Relaxed structures: Pb4GeTe5

Films of Pb4GeTe5 with (110) faces were cut to different thicknesses. Each has the bulk's composition, and bare surfaces. Indices refer to the conventional cell of the ordered crystal (I4). On the cubic axes of the simpler crystal in which Ge and Pb aren't told apart, (110) is of the type {210}. The in-plane lattice was held at the bulk's, and all atoms relaxed.

The (110) surface of Pb4GeTe5 (I4), 7.1 Å film, relaxed in HSE06:
10
Lattice="7.8707 -0.0142 0 -2.6723 5.9239 0 0 0 18.6221" pbc="T T F"
Te 1.199 0.378 6.621
Pb 0.031 3.74 6.719
Pb 3.654 1.598 7.933
Te 2.707 4.672 7.913
Ge -0.062 0.137 9.311
Te -1.205 2.67 9.311
Te 2.577 1.048 10.709
Pb 1.582 4.228 10.689
Pb 5.047 2.438 11.904
Te 4.121 5.261 12.001

The (110) surface of Pb4GeTe5 (I4), 7.1 Å film, relaxed in PBEsol:
10
Lattice="7.774 0 0 -2.629 5.8278 0 0 0 18.6221" pbc="T T F"
Te 1.157 0.401 6.647
Pb 0.077 3.658 6.741
Te 2.751 4.638 7.872
Pb 3.616 1.564 7.998
Ge -0.048 0.107 9.311
Te -1.212 2.686 9.311
Pb 1.579 4.152 10.624
Te 2.476 1.007 10.75
Pb 4.981 2.363 11.881
Te 4.079 5.226 11.976

The (110) surface of Pb4GeTe5 (I4), 7.1 Å film, relaxed in r2SCAN:
10
Lattice="7.8943 -0.016 0 -2.6816 5.9445 0 0 0 18.6221" pbc="T T F"
Te 1.205 0.371 6.617
Pb 0.025 3.75 6.709
Pb 3.668 1.608 7.921
Te 2.707 4.682 7.916
Ge -0.068 0.151 9.311
Te -1.209 2.68 9.311
Te 2.593 1.053 10.706
Pb 1.58 4.243 10.701
Pb 5.066 2.447 11.913
Te 4.137 5.271 12.005

The (110) surface of Pb4GeTe5 (I4), 21.3 Å film, relaxed in HSE06:
30
Lattice="7.8707 -0.0142 0 -2.6723 5.9239 0 0 0 32.7949" pbc="T T F"
Te 1.226 0.427 6.502
Pb 0.12 3.691 6.575
Pb 3.733 1.684 7.818
Te 2.701 4.663 7.812
Ge 0.115 0.215 9.027
Te -1.162 2.697 9.124
Te 2.561 1.052 10.551
Pb 1.365 4.153 10.598
Te 3.999 5.263 12.043
Pb 5.241 2.394 12.155
Pb 1.314 0.636 13.589
Te -0.06 3.438 13.665
Pb 2.623 4.761 14.845
Te 4.081 1.744 15.012
Ge -1.404 3.113 16.397
Te -2.55 5.652 16.397
Te 1.191 4.005 17.783
Pb 2.566 1.17 17.95
Te 5.333 2.306 19.13
Pb 3.852 5.345 19.206
Pb -0.065 3.565 20.64
Te 1.279 0.471 20.752
Pb 3.854 1.711 22.197
Te 2.715 4.686 22.244
Te 6.618 2.642 23.671
Ge 7.633 0.042 23.767
Te 2.588 1.047 24.983
Pb 1.465 4.226 24.977
Pb 5.024 2.339 26.22
Te 4.067 5.273 26.293

The (110) surface of Pb4GeTe5 (I4), 21.3 Å film, relaxed in PBEsol:
30
Lattice="7.774 0 0 -2.629 5.8278 0 0 0 32.7949" pbc="T T F"
Te 1.152 0.417 6.631
Pb 0.143 3.607 6.74
Pb 3.689 1.624 7.917
Te 2.728 4.63 7.94
Ge 0.04 0.157 9.173
Te 6.551 2.704 9.26
Te 2.511 1.041 10.646
Pb 1.335 4.059 10.706
Te 3.974 5.218 12.044
Pb 5.151 2.314 12.184
Pb 1.328 0.599 13.628
Te -0.074 3.401 13.69
Pb 2.607 4.667 14.859
Te 4.02 1.738 15.075
Ge -1.375 3.049 16.397
Te -2.538 5.626 16.397
Te 1.182 3.965 17.72
Pb 2.55 1.134 17.936
Te 5.273 2.306 19.105
Pb 3.817 5.229 19.167
Pb 0.001 3.498 20.611
Te 1.232 0.475 20.751
Pb 3.847 1.686 22.089
Te 2.703 4.634 22.149
Te -1.218 2.706 23.535
Ge 7.63 0.074 23.622
Te 2.497 1.019 24.855
Pb 1.486 4.137 24.878
Pb 4.975 2.28 26.055
Te 4.07 5.24 26.163

The (110) surface of Pb4GeTe5 (I4), 21.3 Å film, relaxed in r2SCAN:
30
Lattice="7.8943 -0.016 0 -2.6816 5.9445 0 0 0 32.7949" pbc="T T F"
Te 1.237 0.428 6.476
Pb 0.112 3.705 6.547
Pb 3.756 1.701 7.794
Te 2.706 4.673 7.783
Ge 0.121 0.226 8.998
Te -1.164 2.706 9.107
Te 2.577 1.055 10.534
Pb 1.373 4.174 10.586
Te 4.009 5.272 12.037
Pb 5.254 2.402 12.139
Pb 1.321 0.642 13.58
Te -0.055 3.444 13.653
Pb 2.627 4.777 14.844
Te 4.093 1.742 15.004
Ge -1.412 3.131 16.397
Te -2.557 5.669 16.397
Te 1.198 4.013 17.791
Pb 2.575 1.177 17.951
Te 5.349 2.305 19.142
Pb 3.857 5.363 19.215
Pb -0.065 3.58 20.656
Te 1.289 0.468 20.758
Pb 3.856 1.717 22.209
Te 2.716 4.695 22.261
Te 6.636 2.647 23.688
Ge 7.645 0.043 23.797
Te 2.6 1.049 25.011
Pb 1.452 4.239 25.001
Pb 5.043 2.353 26.248
Te 4.073 5.284 26.319
